Crystal record: Cs2PbCl3I3 (R3m)

Cs2PbCl3I3 was derived from Cs2SnCl3I3 (R3m; itself made from Cs2SnI6 by substitution) by replacing Sn by Pb.

How was it computed?
Structure relaxed by PBEsol in the program GPAW. Also run on that structure: the hybrid PBEsol0 (VASP). Relaxed separately: the machine-learned potential SevenNet-l3i5+D3(BJ).

Computing times, on virtual CPUs of a shared server
Method | k-points | One run
PBEsol (GPAW) | 4×4×4 | 4.2 min on 2 CPUs
PBEsol0 (VASP) | 2×2×2 | not given
SevenNet-l3i5+D3(BJ) | n/a | under 1 s on 1 CPU
One run is the wall time to compute the 9-atom cell from scratch, at fixed geometry with those k-points, plus any analysis of its bands, orbitals and charges, which differs between methods.

Spin-orbit coupling is left out of the properties listed below, though the crystal holds I and Pb. The formation energy's elemental references include the I2 molecule.

Where are the atoms?
data_Cs2PbCl3I3
_symmetry_space_group_name_H-M 'R3m'
_symmetry_Int_Tables_number 160
_cell_length_a 7.999
_cell_length_b 7.999
_cell_length_c 18.899
_cell_angle_alpha 90
_cell_angle_beta 90
_cell_angle_gamma 120
loop_
_atom_site_label
_atom_site_fract_x
_atom_site_fract_y
_atom_site_fract_z
Cl1 0.1504 0.3008 0.0839
Pb1 0 0 0.0048
I1 0.0151 0.5076 0.2486
Cs1 0 0 0.2459
Cs2 0 0 0.7518

What does the calculation predict?
Property | PBEsol | PBEsol0 | SevenNet-l3i5+D3(BJ)
Band gap (eV) | 0.00 | 1.07 | n/a
Formation energy (eV/atom) | −1.228 | n/a | −1.328
Volume per atom (Å³) | 38.78 | n/a | 38.51
Bulk modulus (GPa) | n/a | n/a | 13

It has no band gap in PBEsol. Local-orbital PBE in the program SIESTA disagrees on the volume per atom, giving 42.10 Å³. mBJ in the program VASP has no result, as it failed a test of convergence.

What is known of its stability?
At 0 K, SevenNet-l3i5+D3(BJ) finds no imaginary vibration in a supercell of 72 atoms.